Relaxed structures: AlGa2N3

A uniaxial stress strained AlGa2N3 along [100]. Positive strain is tensile. Indices refer to the conventional cell of the ordered crystal (Cc). On the cubic axes of the simpler crystal in which Ga and Al aren't told apart, [100] is of the type <211>. The atoms and the rest of the lattice relaxed, so that the only stress is the imposed one.

AlGa2N3 (Cc), relaxed in PBEsol (VASP):
{"group": "Cc", "cell": {"a": 5.458, "b": 9.452, "c": 5.459, "beta": 109.5}, "sites": [["Al", "4a", 0.271, 0.4176, 0.0622], ["Ga", "4a", 0.2703, 0.0834, 0.0617], ["Ga", "4a", 0.2706, 0.2513, 0.5616], ["N", "4a", 0.3906, 0.4208, 0.4306], ["N", "4a", 0.3927, 0.2543, 0.9397], ["N", "4a", 0.4035, 0.0838, 0.4401]]}

AlGa2N3 (Cc), relaxed in PBE (SIESTA):
{"group": "Cc", "cell": {"a": 5.526, "b": 9.568, "c": 5.526, "beta": 109.49}, "sites": [["Al", "4a", 0.271, 0.4179, 0.0622], ["Ga", "4a", 0.2702, 0.0834, 0.0617], ["Ga", "4a", 0.2707, 0.2516, 0.5617], ["N", "4a", 0.3894, 0.4218, 0.4291], ["N", "4a", 0.3921, 0.2552, 0.9404], ["N", "4a", 0.4052, 0.0839, 0.4408]]}

AlGa2N3 (Cc), -0.5% uniaxial strain along [100], relaxed in PBEsol (VASP):
{"group": "Cc", "cell": {"a": 5.431, "b": 9.469, "c": 5.454, "beta": 109.22}, "sites": [["Al", "4a", 0.2712, 0.4176, 0.0623], ["Ga", "4a", 0.2706, 0.0834, 0.0619], ["Ga", "4a", 0.271, 0.2513, 0.5618], ["N", "4a", 0.3903, 0.4208, 0.4304], ["N", "4a", 0.3924, 0.2542, 0.9396], ["N", "4a", 0.4032, 0.0838, 0.4399]]}

AlGa2N3 (Cc), -0.5% uniaxial strain along [100], relaxed in PBE (SIESTA):
{"group": "Cc", "cell": {"a": 5.499, "b": 9.586, "c": 5.52, "beta": 109.22}, "sites": [["Al", "4a", 0.2712, 0.4179, 0.0623], ["Ga", "4a", 0.2704, 0.0835, 0.0619], ["Ga", "4a", 0.271, 0.2516, 0.5619], ["N", "4a", 0.3892, 0.4218, 0.4289], ["N", "4a", 0.3919, 0.2552, 0.9403], ["N", "4a", 0.4049, 0.0839, 0.4406]]}

AlGa2N3 (Cc), -1% uniaxial strain along [100], relaxed in PBEsol (VASP):
{"group": "Cc", "cell": {"a": 5.403, "b": 9.487, "c": 5.448, "beta": 108.95}, "sites": [["Al", "4a", 0.2715, 0.4176, 0.0625], ["Ga", "4a", 0.2709, 0.0834, 0.0621], ["Ga", "4a", 0.2713, 0.2513, 0.562], ["N", "4a", 0.39, 0.4208, 0.4302], ["N", "4a", 0.3921, 0.2542, 0.9395], ["N", "4a", 0.4029, 0.0838, 0.4397]]}

AlGa2N3 (Cc), -1% uniaxial strain along [100], relaxed in PBE (SIESTA):
{"group": "Cc", "cell": {"a": 5.471, "b": 9.603, "c": 5.515, "beta": 108.95}, "sites": [["Al", "4a", 0.2715, 0.4179, 0.0624], ["Ga", "4a", 0.2707, 0.0835, 0.0621], ["Ga", "4a", 0.2713, 0.2516, 0.5621], ["N", "4a", 0.389, 0.4218, 0.4287], ["N", "4a", 0.3916, 0.2552, 0.9402], ["N", "4a", 0.4046, 0.0839, 0.4404]]}

AlGa2N3 (Cc), -1.5% uniaxial strain along [100], relaxed in PBEsol (VASP):
{"group": "Cc", "cell": {"a": 5.376, "b": 9.507, "c": 5.441, "beta": 108.65}, "sites": [["Al", "4a", 0.2717, 0.4176, 0.0626], ["Ga", "4a", 0.2712, 0.0835, 0.0623], ["Ga", "4a", 0.2716, 0.2513, 0.5622], ["N", "4a", 0.3898, 0.4208, 0.43], ["N", "4a", 0.3918, 0.2542, 0.9394], ["N", "4a", 0.4026, 0.0838, 0.4395]]}

AlGa2N3 (Cc), -1.5% uniaxial strain along [100], relaxed in PBE (SIESTA):
{"group": "Cc", "cell": {"a": 5.443, "b": 9.621, "c": 5.509, "beta": 108.67}, "sites": [["Al", "4a", 0.2717, 0.4179, 0.0625], ["Ga", "4a", 0.271, 0.0835, 0.0622], ["Ga", "4a", 0.2716, 0.2516, 0.5622], ["N", "4a", 0.3887, 0.4217, 0.4286], ["N", "4a", 0.3913, 0.2552, 0.9401], ["N", "4a", 0.4043, 0.0839, 0.4402]]}

AlGa2N3 (Cc), -1.5% uniaxial strain along [100], other dimensions held, relaxed in PBEsol (VASP):
{"group": "Cc", "cell": {"a": 5.376, "b": 9.452, "c": 5.45, "beta": 109.23}, "sites": [["Al", "4a", 0.2282, 0.0824, 0.4373], ["Ga", "4a", 0.2282, 0.2486, 0.9376], ["Ga", "4a", 0.2287, 0.4166, 0.4377], ["N", "4a", 0.0976, 0.4161, 0.0606], ["N", "4a", 0.1083, 0.2458, 0.5608], ["N", "4a", 0.1104, 0.0791, 0.0701]]}

AlGa2N3 (Cc), -1.5% uniaxial strain along [100], other dimensions held, relaxed in PBE (SIESTA):
{"group": "Cc", "cell": {"a": 5.443, "b": 9.569, "c": 5.517, "beta": 109.22}, "sites": [["Al", "4a", 0.2282, 0.0821, 0.4374], ["Ga", "4a", 0.2282, 0.2483, 0.9377], ["Ga", "4a", 0.2288, 0.4165, 0.4377], ["N", "4a", 0.0959, 0.4161, 0.0598], ["N", "4a", 0.1088, 0.2448, 0.56], ["N", "4a", 0.1114, 0.0782, 0.0715]]}
